Trigonal La2NiZrO6 from first principles

La2NiZrO6 was derived from La2NiTiO6 (R-3) by replacing Ti by Zr.

Structure relaxed by HSE06 in a DFT program. Also run on that structure: r2SCAN+rVV10. Relaxed separately: r2SCAN and the machine-learned potential CHGNet 0.3.0.

Computing times, on virtual CPUs of a shared AMD EPYC server
Method | k-points | One run
HSE06 | 7×7×7 | 58 s on 12 CPUs
r2SCAN | 7×7×7 | 2.5 min on 1 CPU
r2SCAN+rVV10 | 7×7×7 | 60 s on 1 CPU
HSEsol | 4×4×4 | 78 s on 2 CPUs
CHGNet 0.3.0 | n/a | under 1 s on 1 CPU
PBEsol+DMFT (w2dynamics) | 8×8×8 | not given
One run is the wall time to compute the 10-atom cell from scratch, at fixed geometry with those k-points, plus any analysis of its bands, orbitals and charges, which differs between methods. DMFT's k-points and times are for primitive cells, which can have fewer atoms, and one run covers its bands and all the iterations of its loop.

A machine-learned potential finds that this structure, once disturbed, distorts and gains at least 10 meV per atom. Bulk La2NiZrO6 was computed with parallel spins. At its relaxed geometry under PBEsol, the lower of two antiparallel starts ends about 20 meV per magnetic atom lower, so the moment, gap and stability given are not the ground state's.

{"space_group": "R-3 (No. 148, hexagonal axes)", "abc_angstrom": [5.743, 5.743, 13.671], "angles": [90, 90, 120], "sites": [["O", "18f", 0.4117, 0.0008, 0.2492], ["Zr", "3b", 0, 0, 0.5], ["Ni", "3a", 0, 0, 0], ["La", "6c", 0, 0, 0.2448]]}

La has 3 O at 2.36 Å; Zr has 6 O at 2.07 Å; Ni has 6 O at 2.08 Å.

At 0 K, CHGNet 0.3.0 finds a vibration that is very soft or unstable.

Method | Band gap (eV) | Formation energy (eV/atom) | Spin moment per atom (μB) | Volume per atom (Å³)
HSE06 | 4.96 | −3.144 | 0.20 | 13.02
r2SCAN | 2.80 | −3.214 | 0.20 | 13.04
CHGNet 0.3.0 | n/a | n/a | n/a | 13.37
r2SCAN+rVV10 | 2.82 | n/a | 0.20 | n/a

PBEsol in a DFT program disagrees on the band gap, giving 1.22 eV. Dynamical mean-field theory (PBEsol+DMFT in w2dynamics; U = 8.9 eV and J = 0.93 eV on Ni d; a static U of 8 eV on O p; no 4f states) describes the paramagnet at 600 K. Such results depend on U and J, and a gap is typically 0.6 eV off. The paramagnet is an insulator, whose states are 50% Ni d just below the gap and 9% just above. It has a gap of about 4.1 eV and unscreened d moments of up to 1.9 μB.